Relaxed structures: BN

A uniaxial stress strained BN along [1-100]. Positive strain is tensile. The atoms and the rest of the lattice relaxed, so that the only stress is the imposed one.

BN (P63/mmc), -1.5% uniaxial strain along [1-100], relaxed in rVV10 (Quantum ESPRESSO):
{"group": "Cmcm", "cell": {"a": 2.528, "b": 4.298, "c": 6.647}, "sites": [["B", "4c", 0, 0.0021, 0.75], ["N", "4c", 0, 0.3325, 0.25]]}

BN (P63/mmc), -0.75% uniaxial strain along [1-100], relaxed in rVV10 (Quantum ESPRESSO):
{"group": "Cmcm", "cell": {"a": 2.523, "b": 4.331, "c": 6.652}, "sites": [["B", "4c", 0, 0.001, 0.75], ["N", "4c", 0, 0.3329, 0.25]]}

BN (P63/mmc), +0.75% uniaxial strain along [1-100], relaxed in rVV10 (Quantum ESPRESSO):
{"group": "Cmcm", "cell": {"a": 2.515, "b": 4.396, "c": 6.659}, "sites": [["B", "4c", 0, 0.0009, 0.75], ["N", "4c", 0, 0.3337, 0.75]]}

BN (P63/mmc), +1.5% uniaxial strain along [1-100], relaxed in rVV10 (Quantum ESPRESSO):
{"group": "Cmcm", "cell": {"a": 2.511, "b": 4.429, "c": 6.662}, "sites": [["B", "4c", 0, 0.0017, 0.75], ["N", "4c", 0, 0.334, 0.75]]}

BN (P63/mmc), +1.5% uniaxial strain along [1-100], other dimensions held, relaxed in rVV10 (Quantum ESPRESSO):
{"group": "Cmcm", "cell": {"a": 2.519, "b": 4.429, "c": 6.656}, "sites": [["B", "4c", 0, 0.0013, 0.75], ["N", "4c", 0, 0.3338, 0.75]]}
